Relaxed structures: CaZnF4

In CaZnF4, every Zn atom was replaced by Cd or Hg. Each began in the structure of CaZnF4, and the atoms and the lattice relaxed within its symmetry.

CaCdF4 (Cmmm), held on the lattice of CaZnF4, relaxed in PBEsol (GPAW):
{"group": "Cmmm", "cell": {"a": 6.89, "b": 7.057, "c": 3.347}, "sites": [["Ca", "2a", 0, 0, 0], ["Cd", "2c", 0, 0.5, 0.5], ["F", "4h", 0.1951, 0, 0.5], ["F", "4i", 0, 0.3035, 0]]}
